Relaxed structures: Sc2AlGaN4

One point defect at a time was put into Sc2AlGaN4: N vacancy (next to 1 Al, 1 Ga and 4 Sc); Al-on-Sc antisite; Al-on-Ga antisite. The perfect cell has 32 atoms. Its lattice was held, and the atoms relaxed.

Sc2AlGaN4 (P4/mmm), relaxed in PBE (VASP):
{"group": "P4/mmm", "cell": {"a": 3.091, "c": 8.804}, "sites": [["Al", "1a", 0, 0, 0], ["Ga", "1b", 0, 0, 0.5], ["N", "1c", 0.5, 0.5, 0], ["N", "1d", 0.5, 0.5, 0.5], ["N", "2g", 0, 0, 0.24], ["Sc", "2h", 0.5, 0.5, 0.2459]]}

A neutral N vacancy (next to 1 Al, 1 Ga and 4 Sc) in Sc2AlGaN4 (P4/mmm), 32-atom cell, relaxed in PBE (VASP):
{"group": "I4mm", "cell": {"a": 6.182, "c": 17.608}, "sites": [["Al", "2a", 0, 0, 0.5002], ["Al", "2a", 0, 0, 0.9901], ["Al", "4b", 0, 0.5, 0.0005], ["Ga", "2a", 0, 0, 0.2338], ["Ga", "2a", 0, 0, 0.7601], ["Ga", "4b", 0, 0.5, 0.2516], ["N", "2a", 0, 0, 0.3908], ["N", "2a", 0, 0, 0.6116], ["N", "2a", 0, 0, 0.8787], ["N", "4b", 0, 0.5, 0.119], ["N", "4b", 0, 0.5, 0.3822], ["N", "8c", 0.2388, 0.2388, 0.0016], ["N", "8c", 0.2457, 0.2457, 0.7501], ["Sc", "8c", 0.2438, 0.2438, 0.6231], ["Sc", "8c", 0.2469, 0.2469, 0.3771]]}

A neutral Al-on-Sc antisite in Sc2AlGaN4 (P4/mmm), 32-atom cell, relaxed in PBE (VASP):
{"group": "I4mm", "cell": {"a": 6.182, "c": 17.608}, "sites": [["Al", "2a", 0, 0, 0.3713], ["Al", "8c", 0.2486, 0.2486, 0.2507], ["Ga", "8c", 0.2491, 0.2491, 0.4961], ["N", "2a", 0, 0, 0], ["N", "2a", 0, 0, 0.2564], ["N", "2a", 0, 0, 0.4919], ["N", "2a", 0, 0, 0.7511], ["N", "4b", 0, 0.5, 0.0001], ["N", "4b", 0, 0.5, 0.251], ["N", "8c", 0.243, 0.243, 0.3715], ["N", "8c", 0.2499, 0.2499, 0.6319], ["Sc", "2a", 0, 0, 0.1275], ["Sc", "2a", 0, 0, 0.6266], ["Sc", "2a", 0, 0, 0.8724], ["Sc", "4b", 0, 0.5, 0.127], ["Sc", "4b", 0, 0.5, 0.3728]]}

A neutral Al-on-Ga antisite in Sc2AlGaN4 (P4/mmm), 32-atom cell, relaxed in PBE (VASP):
{"group": "I4/mmm", "cell": {"a": 6.182, "c": 17.608}, "sites": [["Al", "2a", 0, 0, 0], ["Al", "4d", 0, 0.5, 0.25], ["Al", "4e", 0, 0, 0.2485], ["Ga", "2b", 0, 0, 0.5], ["Ga", "4c", 0, 0.5, 0], ["N", "4e", 0, 0, 0.1274], ["N", "4e", 0, 0, 0.3733], ["N", "8f", 0.25, 0.25, 0.25], ["N", "8g", 0, 0.5, 0.1305], ["N", "8h", 0.2424, 0.2424, 0], ["Sc", "16m", 0.2498, 0.2498, 0.1265]]}
